Relaxed structures: Y2AlSi2

Biaxial strain was applied to Y2AlSi2 in the (001) plane. Positive strain is tensile. The atoms and the rest of the lattice relaxed, so that the only stress is the imposed one.

Y2AlSi2 (Immm), -1% biaxial strain in the (001) plane, relaxed in r2SCAN (our DFT code):
{"group": "Immm", "cell": {"a": 4.036, "b": 5.653, "c": 8.801}, "sites": [["Al", "2b", 0, 0.5, 0.5], ["Si", "4g", 0, 0.2891, 0], ["Y", "4i", 0, 0, 0.2896]]}

Y2AlSi2 (Immm), -1% biaxial strain in the (001) plane, relaxed in PBEsol (our DFT code):
{"group": "Immm", "cell": {"a": 4.007, "b": 5.608, "c": 8.71}, "sites": [["Al", "2b", 0, 0.5, 0.5], ["Si", "4g", 0, 0.2883, 0], ["Y", "4i", 0, 0, 0.2901]]}

Y2AlSi2 (Immm), -1% biaxial strain in the (001) plane, relaxed in HSE06 (our DFT code):
{"group": "Immm", "cell": {"a": 4.044, "b": 5.623, "c": 8.779}, "sites": [["Al", "2b", 0, 0.5, 0.5], ["Si", "4g", 0, 0.2893, 0], ["Y", "4i", 0, 0, 0.2906]]}

Y2AlSi2 (Immm), -1% biaxial strain in the (001) plane, relaxed in HISS (our DFT code):
{"group": "Immm", "cell": {"a": 4.041, "b": 5.59, "c": 8.782}, "sites": [["Al", "2b", 0, 0.5, 0.5], ["Si", "4g", 0, 0.2894, 0], ["Y", "4i", 0, 0, 0.2909]]}

Y2AlSi2 (Immm), -1% biaxial strain in the (001) plane, relaxed in LDA (CP2K):
{"group": "Immm", "cell": {"a": 3.965, "b": 5.56, "c": 8.636}, "sites": [["Al", "2b", 0, 0.5, 0.5], ["Si", "4g", 0, 0.2889, 0], ["Y", "4i", 0, 0, 0.2896]]}

Y2AlSi2 (Immm), -0.5% biaxial strain in the (001) plane, relaxed in r2SCAN (our DFT code):
{"group": "Immm", "cell": {"a": 4.057, "b": 5.682, "c": 8.775}, "sites": [["Al", "2b", 0, 0.5, 0.5], ["Si", "4g", 0, 0.2893, 0], ["Y", "4i", 0, 0, 0.2895]]}

Y2AlSi2 (Immm), -0.5% biaxial strain in the (001) plane, relaxed in PBEsol (our DFT code):
{"group": "Immm", "cell": {"a": 4.027, "b": 5.636, "c": 8.683}, "sites": [["Al", "2b", 0, 0.5, 0.5], ["Si", "4g", 0, 0.2885, 0], ["Y", "4i", 0, 0, 0.29]]}

Y2AlSi2 (Immm), -0.5% biaxial strain in the (001) plane, relaxed in HSE06 (our DFT code):
{"group": "Immm", "cell": {"a": 4.064, "b": 5.652, "c": 8.753}, "sites": [["Al", "2b", 0, 0.5, 0.5], ["Si", "4g", 0, 0.2895, 0], ["Y", "4i", 0, 0, 0.2905]]}

Y2AlSi2 (Immm), -0.5% biaxial strain in the (001) plane, relaxed in HISS (our DFT code):
{"group": "Immm", "cell": {"a": 4.061, "b": 5.619, "c": 8.756}, "sites": [["Al", "2b", 0, 0.5, 0.5], ["Si", "4g", 0, 0.2898, 0], ["Y", "4i", 0, 0, 0.2908]]}

Y2AlSi2 (Immm), -0.5% biaxial strain in the (001) plane, relaxed in LDA (CP2K):
{"group": "Immm", "cell": {"a": 3.985, "b": 5.589, "c": 8.609}, "sites": [["Al", "2b", 0, 0.5, 0.5], ["Si", "4g", 0, 0.2892, 0], ["Y", "4i", 0, 0, 0.2895]]}

Y2AlSi2 (Immm), +0.5% biaxial strain in the (001) plane, relaxed in r2SCAN (our DFT code):
{"group": "Immm", "cell": {"a": 4.097, "b": 5.739, "c": 8.725}, "sites": [["Al", "2b", 0, 0.5, 0.5], ["Si", "4g", 0, 0.29, 0], ["Y", "4i", 0, 0, 0.2893]]}

Y2AlSi2 (Immm), +0.5% biaxial strain in the (001) plane, relaxed in PBEsol (our DFT code):
{"group": "Immm", "cell": {"a": 4.067, "b": 5.692, "c": 8.631}, "sites": [["Al", "2b", 0, 0.5, 0.5], ["Si", "4g", 0, 0.2891, 0], ["Y", "4i", 0, 0, 0.2898]]}

Y2AlSi2 (Immm), +0.5% biaxial strain in the (001) plane, relaxed in HSE06 (our DFT code):
{"group": "Immm", "cell": {"a": 4.105, "b": 5.708, "c": 8.699}, "sites": [["Al", "2b", 0, 0.5, 0.5], ["Si", "4g", 0, 0.2899, 0], ["Y", "4i", 0, 0, 0.2902]]}

Y2AlSi2 (Immm), +0.5% biaxial strain in the (001) plane, relaxed in HISS (our DFT code):
{"group": "Immm", "cell": {"a": 4.102, "b": 5.675, "c": 8.705}, "sites": [["Al", "2b", 0, 0.5, 0.5], ["Si", "4g", 0, 0.2903, 0], ["Y", "4i", 0, 0, 0.2905]]}

Y2AlSi2 (Immm), +0.5% biaxial strain in the (001) plane, relaxed in LDA (CP2K):
{"group": "Immm", "cell": {"a": 4.025, "b": 5.645, "c": 8.556}, "sites": [["Al", "2b", 0, 0.5, 0.5], ["Si", "4g", 0, 0.2897, 0], ["Y", "4i", 0, 0, 0.2893]]}

Y2AlSi2 (Immm), +1% biaxial strain in the (001) plane, relaxed in r2SCAN (our DFT code):
{"group": "Immm", "cell": {"a": 4.118, "b": 5.767, "c": 8.701}, "sites": [["Al", "2b", 0, 0.5, 0.5], ["Si", "4g", 0, 0.2904, 0], ["Y", "4i", 0, 0, 0.2891]]}

Y2AlSi2 (Immm), +1% biaxial strain in the (001) plane, relaxed in PBEsol (our DFT code):
{"group": "Immm", "cell": {"a": 4.088, "b": 5.721, "c": 8.606}, "sites": [["Al", "2b", 0, 0.5, 0.5], ["Si", "4g", 0, 0.2894, 0], ["Y", "4i", 0, 0, 0.2897]]}

Y2AlSi2 (Immm), +1% biaxial strain in the (001) plane, relaxed in HSE06 (our DFT code):
{"group": "Immm", "cell": {"a": 4.125, "b": 5.737, "c": 8.673}, "sites": [["Al", "2b", 0, 0.5, 0.5], ["Si", "4g", 0, 0.2901, 0], ["Y", "4i", 0, 0, 0.29]]}

Y2AlSi2 (Immm), +1% biaxial strain in the (001) plane, relaxed in HISS (our DFT code):
{"group": "Immm", "cell": {"a": 4.122, "b": 5.703, "c": 8.679}, "sites": [["Al", "2b", 0, 0.5, 0.5], ["Si", "4g", 0, 0.2906, 0], ["Y", "4i", 0, 0, 0.2903]]}

Y2AlSi2 (Immm), +1% biaxial strain in the (001) plane, relaxed in LDA (CP2K):
{"group": "Immm", "cell": {"a": 4.045, "b": 5.673, "c": 8.53}, "sites": [["Al", "2b", 0, 0.5, 0.5], ["Si", "4g", 0, 0.2901, 0], ["Y", "4i", 0, 0, 0.2892]]}

Y2AlSi2 (Immm), +1% biaxial strain in the (001) plane, other dimensions held, relaxed in r2SCAN (our DFT code):
{"group": "Immm", "cell": {"a": 4.118, "b": 5.767, "c": 8.75}, "sites": [["Al", "2b", 0, 0.5, 0.5], ["Si", "4g", 0, 0.2903, 0], ["Y", "4i", 0, 0, 0.2892]]}

Y2AlSi2 (Immm), +1% biaxial strain in the (001) plane, other dimensions held, relaxed in PBEsol (our DFT code):
{"group": "Immm", "cell": {"a": 4.088, "b": 5.721, "c": 8.657}, "sites": [["Al", "2b", 0, 0.5, 0.5], ["Si", "4g", 0, 0.2893, 0], ["Y", "4i", 0, 0, 0.2897]]}

Y2AlSi2 (Immm), +1% biaxial strain in the (001) plane, other dimensions held, relaxed in HSE06 (our DFT code):
{"group": "Immm", "cell": {"a": 4.125, "b": 5.737, "c": 8.723}, "sites": [["Al", "2b", 0, 0.5, 0.5], ["Si", "4g", 0, 0.2901, 0], ["Y", "4i", 0, 0, 0.2901]]}

Y2AlSi2 (Immm), +1% biaxial strain in the (001) plane, other dimensions held, relaxed in HISS (our DFT code):
{"group": "Immm", "cell": {"a": 4.122, "b": 5.703, "c": 8.73}, "sites": [["Al", "2b", 0, 0.5, 0.5], ["Si", "4g", 0, 0.2906, 0], ["Y", "4i", 0, 0, 0.2904]]}

Y2AlSi2 (Immm), +1% biaxial strain in the (001) plane, other dimensions held, relaxed in LDA (CP2K):
{"group": "Immm", "cell": {"a": 4.045, "b": 5.673, "c": 8.582}, "sites": [["Al", "2b", 0, 0.5, 0.5], ["Si", "4g", 0, 0.29, 0], ["Y", "4i", 0, 0, 0.2892]]}
